Computed properties of YPd2Zn (R-3m)

YPd2Zn was modelled from YNi2Zn (Pmma; itself a constructed crystal) by replacing Ni by Pd, then relaxing it anew from a structure of space group R-3m.

How was it computed?
r2SCAN: meta-GGA DFT (VASP), gave the structure
HSE06: hybrid DFT (VASP), at the r2SCAN geometry
PBEsol: plane-wave DFT (VASP), relaxed for itself
PET-OMAD-S: machine-learned potential, relaxed for itself

Computing times, on virtual CPUs of a shared Intel Xeon server
Method | k-points | One run
r2SCAN (VASP) | 11×11×11 | not given
r2SCAN (GPAW) | 11×11×11 | 8.2 min on 8 CPUs
PBEsol (VASP) | 11×11×11 | not given
LAK (VASP) | 11×11×11 | not given
rMS-RPBEl (VASP) | 11×11×11 | not given
HSE06 (VASP) | 10×10×10 | not given
PET-OMAD-S | n/a | under 1 s on 1 CPU
One run is the wall time to compute the 4-atom cell from scratch, at fixed geometry with those k-points, plus any analysis of its bands, orbitals and charges, which differs between methods. HSE06 (VASP) takes its exact exchange from every second k-point along each axis.

The Fermi velocity is from interpolated bands, which at times puts it 10 to 20% too low. HSE06 tends to make a metal's bands too wide and its moments too large, so a GGA is often nearer to measurement. The density of states is a broadened average over interpolated bands, and can be 20% or more from the value at the Fermi level itself.

What does the calculation predict?
Property | r2SCAN | HSE06 | PBEsol | PET-OMAD-S
Formation energy (eV/atom) | −0.775 | n/a | −0.726 | −0.749
Volume per atom (Å³) | 18.62 | n/a | 18.05 | 17.99
Bulk modulus (GPa) | n/a | n/a | n/a | 95
Density of states at E_F (states/eV per atom) | 0.46 | 0.39 | 0.50 | n/a
Mean Fermi velocity (10⁵ m/s) | 6.3 | 7.4 | 5.8 | n/a

It has no band gap in r2SCAN. It has none in HSE06 either.

What has been measured?
A sample of this composition has been made, with a cell that fits P63/mmc (Gerke et al., 2016).

What is known of its stability?
At 0 K, PET-OMAD-S finds no imaginary vibration in a supercell of 32 atoms. In r2SCAN another structure, of space group P63/mmc, lies 57 meV/atom lower.

Where are the atoms?
The crystal is trigonal (R-3m). Its primitive cell in POSCAR format:
YPd2Zn
1.0
2.1928 1.266 4.4713
-2.1928 1.266 4.4713
0 -2.5321 4.4713
Pd Zn Y
2 1 1
Direct
0.2161 0.2161 0.2161
0.7839 0.7839 0.7839
0.5 0.5 0.5
0 0 0